Orthorhombic CaCe3S4 from first principles

CaCe3S4 was modelled from CaLa3Se4 (Cmmm) by replacing La by Ce, then replacing Se by S.

How was it computed?
Our DFT code relaxed the cell in PBEsol, with our DFT code's soft PAW datasets, plane waves to 420 eV, Gaussian smearing of 0.1 eV. That geometry also served for r2SCAN (GPAW). A copy was also relaxed with the machine-learned potential PET-OMat-S.

Computing times, on virtual CPUs of a shared AMD EPYC server
Method | k-points | One run
PBEsol (our DFT code) | 5×5×9 | 28 s on 4 CPUs
r2SCAN (GPAW) | 5×5×9 | not given
TM (VASP) | 5×5×9 | not given
PET-OMat-S | n/a | under 1 s on 1 CPU
One run is the wall time to compute the 8-atom cell from scratch, at fixed geometry with those k-points, plus any analysis of its bands, orbitals and charges, which differs between methods.

The formation energy's elemental references include the S8 molecule. The density of states is a broadened average over interpolated bands, and can be 20% or more from the value at the Fermi level itself. Bulk CaCe3S4 (CaCe3S4) was computed with parallel spins. At its relaxed geometry under PBEsol, one antiparallel start ends within 15 meV per magnetic atom, so the true order is left open.

Where are the atoms?
data_CaCe3S4
_symmetry_space_group_name_H-M 'Cmmm'
_symmetry_Int_Tables_number 65
_cell_length_a 7.97
_cell_length_b 11.242
_cell_length_c 3.958
_cell_angle_alpha 90
_cell_angle_beta 90
_cell_angle_gamma 90
loop_
_atom_site_label
_atom_site_fract_x
_atom_site_fract_y
_atom_site_fract_z
Ca1 0 0 0
S1 0.2459 0 0.5
S2 0 0.2475 0
Ce1 0 0.5 0
Ce2 0.25 0.25 0.5

What does the calculation predict?
Formation energy (eV/atom): PBEsol gives −2.072, PET-OMat-S gives −2.034
Spin moment per atom (μB): PBEsol gives 0.28, r2SCAN gives 0.36
Volume per atom (Å³): PBEsol gives 22.16, PET-OMat-S gives 23.21
Bulk modulus (GPa): PET-OMat-S gives 67
Density of states within 0.4 eV of E_F (states/eV per atom): PBEsol gives 2.87

It has no band gap in PBEsol. OFR2 in the program VASP has no result, as it failed a test of convergence.

What is known of its stability?
At 0 K, PET-OMat-S finds no imaginary vibration in a supercell of 64 atoms.